Relaxed structures: Ti3C

In Ti3C, every Ti atom was replaced by Zr, Nb or Mo. Each began in the structure of Ti3C, and the atoms and the lattice relaxed within its symmetry.

Ti3C (Immm), relaxed in r2SCAN+rVV10:
{"group": "Immm", "cell": {"a": 3.075, "b": 4.166, "c": 9.053}, "sites": [["C", "2d", 0, 0.5, 0], ["Ti", "2a", 0, 0, 0], ["Ti", "4i", 0, 0, 0.3425]]}

Zr3C (Immm), relaxed in PBEsol:
{"group": "Immm", "cell": {"a": 3.297, "b": 4.543, "c": 9.952}, "sites": [["C", "2d", 0, 0.5, 0], ["Zr", "2a", 0, 0, 0], ["Zr", "4i", 0, 0, 0.344]]}

Zr3C (Immm), relaxed in r2SCAN+rVV10:
{"group": "Immm", "cell": {"a": 3.341, "b": 4.564, "c": 10.052}, "sites": [["C", "2d", 0, 0.5, 0], ["Zr", "2a", 0, 0, 0], ["Zr", "4i", 0, 0, 0.3449]]}

Nb3C (Immm), unstable to distortion according to a learned potential, relaxed in PBEsol:
{"group": "Immm", "cell": {"a": 3.069, "b": 4.516, "c": 8.71}, "sites": [["C", "2d", 0, 0.5, 0], ["Nb", "2a", 0, 0, 0], ["Nb", "4i", 0, 0, 0.3319]]}

Nb3C (Immm), unstable to distortion according to a learned potential, relaxed in r2SCAN+rVV10:
{"group": "Immm", "cell": {"a": 3.068, "b": 4.586, "c": 8.745}, "sites": [["C", "2d", 0, 0.5, 0], ["Nb", "2a", 0, 0, 0], ["Nb", "4i", 0, 0, 0.3316]]}

Mo3C (Immm), unstable to distortion according to a learned potential, relaxed in r2SCAN:
{"group": "Immm", "cell": {"a": 2.904, "b": 4.28, "c": 8.557}, "sites": [["C", "2d", 0, 0.5, 0], ["Mo", "2a", 0, 0, 0], ["Mo", "4i", 0, 0, 0.3257]]}

Mo3C (Immm), unstable to distortion according to a learned potential, relaxed in PBEsol:
{"group": "Immm", "cell": {"a": 2.891, "b": 4.24, "c": 8.524}, "sites": [["C", "2d", 0, 0.5, 0], ["Mo", "2a", 0, 0, 0], ["Mo", "4i", 0, 0, 0.3262]]}

Mo3C (Immm), unstable to distortion according to a learned potential, relaxed in r2SCAN+rVV10:
{"group": "Immm", "cell": {"a": 2.897, "b": 4.273, "c": 8.538}, "sites": [["C", "2d", 0, 0.5, 0], ["Mo", "2a", 0, 0, 0], ["Mo", "4i", 0, 0, 0.3253]]}

Zr3C (Immm), held on the lattice of Ti3C, relaxed in r2SCAN:
{"group": "Immm", "cell": {"a": 3.082, "b": 4.172, "c": 9.083}, "sites": [["C", "2d", 0, 0.5, 0], ["Zr", "2a", 0, 0, 0], ["Zr", "4i", 0, 0, 0.3321]]}

Zr3C (Immm), held on the lattice of Ti3C, relaxed in PBEsol:
{"group": "Immm", "cell": {"a": 3.046, "b": 4.154, "c": 8.987}, "sites": [["C", "2d", 0, 0.5, 0], ["Zr", "2a", 0, 0, 0], ["Zr", "4i", 0, 0, 0.3307]]}

Zr3C (Immm), held on the lattice of Ti3C, relaxed in r2SCAN+rVV10:
{"group": "Immm", "cell": {"a": 3.075, "b": 4.166, "c": 9.053}, "sites": [["C", "2d", 0, 0.5, 0], ["Zr", "2a", 0, 0, 0], ["Zr", "4i", 0, 0, 0.3316]]}
